Crystal record: TiVMo (Fmm2)

TiVMo was derived from TiWMo (Fmm2; itself made from Mo by substitution) by replacing W by V.

Method
We optimised the atoms and lattice with plane-wave PBEsol in Quantum ESPRESSO, keeping the symmetry. For comparison we relaxed it with the machine-learned potential MACE-MPA-0.

Computing times, on virtual CPUs of a shared server
Method | k-points | One run
PBEsol (Quantum ESPRESSO) | 14×14×14 | 1.8 min on 8 CPUs
SCAN (VASP) | 14×14×14 | not given
MACE-MPA-0 | n/a | under 1 s on 1 CPU
One run is the wall time to compute the 3-atom cell from scratch, at fixed geometry with those k-points, plus any analysis of its bands, orbitals and charges, which differs between methods.

The density of states is a broadened average over interpolated bands, and can be 20% or more from the value at the Fermi level itself. The Fermi velocity is from interpolated bands, which at times puts it 10 to 20% too low.

Structure
data_TiVMo
_symmetry_space_group_name_H-M 'Fmm2'
_symmetry_Int_Tables_number 42
_cell_length_a 3.068
_cell_length_b 4.585
_cell_length_c 12.602
_cell_angle_alpha 90
_cell_angle_beta 90
_cell_angle_gamma 90
loop_
_atom_site_label
_atom_site_fract_x
_atom_site_fract_y
_atom_site_fract_z
Ti1 0 0 0.9999
Mo1 0 0 0.6729
V1 0 0 0.3272

Stability
At 0 K, MACE-MPA-0 finds no imaginary vibration in a supercell of 12 atoms.

Properties
Property | PBEsol | MACE-MPA-0
Formation energy (eV/atom) | −0.022 | −0.025
Volume per atom (Å³) | 14.77 | 15.35
Bulk modulus (GPa) | n/a | 156
Density of states at E_F (states/eV per atom) | 1.35 | n/a
Mean Fermi velocity (10⁵ m/s) | 3.1 | n/a

It has no band gap in PBEsol, and the states at the Fermi level are mainly Ti d and V d.